Relaxed structures: Li4SrP2

In Li4SrP2, every P atom was replaced by As, Sb or Bi. Each began in the structure of Li4SrP2, and the atoms and the lattice relaxed within its symmetry.

Li4SrP2 (R-3m), relaxed in PBEsol (VASP):
{"group": "R-3m", "cell": {"a": 4.252, "c": 23.257}, "sites": [["Li", "6c", 0, 0, 0.1377], ["Li", "6c", 0, 0, 0.4305], ["P", "6c", 0, 0, 0.2462], ["Sr", "3a", 0, 0, 0]]}

Li4SrP2 (R-3m), relaxed in LDA (GPAW):
{"group": "R-3m", "cell": {"a": 4.212, "c": 23.021}, "sites": [["Li", "6c", 0, 0, 0.1376], ["Li", "6c", 0, 0, 0.4306], ["P", "6c", 0, 0, 0.2462], ["Sr", "3a", 0, 0, 0]]}

Li4SrP2 (R-3m), relaxed in BEEF-vdW (VASP):
{"group": "R-3m", "cell": {"a": 4.268, "c": 23.529}, "sites": [["Li", "6c", 0, 0, 0.1375], ["Li", "6c", 0, 0, 0.4319], ["P", "6c", 0, 0, 0.245], ["Sr", "3a", 0, 0, 0]]}

Li4SrAs2 (R-3m), relaxed in PBEsol (VASP):
{"group": "R-3m", "cell": {"a": 4.374, "c": 23.781}, "sites": [["As", "6c", 0, 0, 0.2471], ["Li", "6c", 0, 0, 0.1375], ["Li", "6c", 0, 0, 0.4303], ["Sr", "3a", 0, 0, 0]]}

Li4SrAs2 (R-3m), relaxed in LDA (GPAW):
{"group": "R-3m", "cell": {"a": 4.326, "c": 23.498}, "sites": [["As", "6c", 0, 0, 0.2471], ["Li", "6c", 0, 0, 0.1374], ["Li", "6c", 0, 0, 0.4303], ["Sr", "3a", 0, 0, 0]]}

Li4SrAs2 (R-3m), relaxed in BEEF-vdW (VASP):
{"group": "R-3m", "cell": {"a": 4.411, "c": 24.152}, "sites": [["As", "6c", 0, 0, 0.2461], ["Li", "6c", 0, 0, 0.1375], ["Li", "6c", 0, 0, 0.4308], ["Sr", "3a", 0, 0, 0]]}

Li4SrSb2 (R-3m), relaxed in PBEsol (VASP):
{"group": "R-3m", "cell": {"a": 4.676, "c": 25.005}, "sites": [["Li", "6c", 0, 0, 0.1364], ["Li", "6c", 0, 0, 0.4299], ["Sb", "6c", 0, 0, 0.2486], ["Sr", "3a", 0, 0, 0]]}

Li4SrSb2 (R-3m), relaxed in LDA (GPAW):
{"group": "R-3m", "cell": {"a": 4.613, "c": 24.674}, "sites": [["Li", "6c", 0, 0, 0.1362], ["Li", "6c", 0, 0, 0.4298], ["Sb", "6c", 0, 0, 0.2484], ["Sr", "3a", 0, 0, 0]]}

Li4SrSb2 (R-3m), relaxed in BEEF-vdW (VASP):
{"group": "R-3m", "cell": {"a": 4.717, "c": 25.456}, "sites": [["Li", "6c", 0, 0, 0.1371], ["Li", "6c", 0, 0, 0.4315], ["Sb", "6c", 0, 0, 0.2474], ["Sr", "3a", 0, 0, 0]]}

Li4SrBi2 (R-3m), relaxed in PBEsol (VASP):
{"group": "R-3m", "cell": {"a": 4.77, "c": 25.363}, "sites": [["Bi", "6c", 0, 0, 0.2495], ["Li", "6c", 0, 0, 0.1366], ["Li", "6c", 0, 0, 0.4305], ["Sr", "3a", 0, 0, 0]]}

Li4SrBi2 (R-3m), relaxed in LDA (GPAW):
{"group": "R-3m", "cell": {"a": 4.709, "c": 25.046}, "sites": [["Bi", "6c", 0, 0, 0.2494], ["Li", "6c", 0, 0, 0.1364], ["Li", "6c", 0, 0, 0.4303], ["Sr", "3a", 0, 0, 0]]}

Li4SrBi2 (R-3m), relaxed in BEEF-vdW (VASP):
{"group": "R-3m", "cell": {"a": 4.834, "c": 25.937}, "sites": [["Bi", "6c", 0, 0, 0.2484], ["Li", "6c", 0, 0, 0.1369], ["Li", "6c", 0, 0, 0.4313], ["Sr", "3a", 0, 0, 0]]}

Li4SrBi2 (R-3m), relaxed in r2SCAN (VASP):
{"group": "R-3m", "cell": {"a": 4.803, "c": 25.752}, "sites": [["Bi", "6c", 0, 0, 0.2486], ["Li", "6c", 0, 0, 0.1364], ["Li", "6c", 0, 0, 0.4291], ["Sr", "3a", 0, 0, 0]]}

Li4SrAs2 (R-3m), held on the lattice of Li4SrP2, relaxed in PBEsol (VASP):
{"group": "R-3m", "cell": {"a": 4.253, "c": 23.254}, "sites": [["As", "6c", 0, 0, 0.2467], ["Li", "6c", 0, 0, 0.1372], ["Li", "6c", 0, 0, 0.4322], ["Sr", "3a", 0, 0, 0]]}

Li4SrAs2 (R-3m), held on the lattice of Li4SrP2, relaxed in LDA (GPAW):
{"group": "R-3m", "cell": {"a": 4.212, "c": 23.016}, "sites": [["As", "6c", 0, 0, 0.2467], ["Li", "6c", 0, 0, 0.1372], ["Li", "6c", 0, 0, 0.4322], ["Sr", "3a", 0, 0, 0]]}

Li4SrAs2 (R-3m), held on the lattice of Li4SrP2, relaxed in BEEF-vdW (VASP):
{"group": "R-3m", "cell": {"a": 4.269, "c": 23.528}, "sites": [["As", "6c", 0, 0, 0.2458], ["Li", "6c", 0, 0, 0.1371], ["Li", "6c", 0, 0, 0.4326], ["Sr", "3a", 0, 0, 0]]}
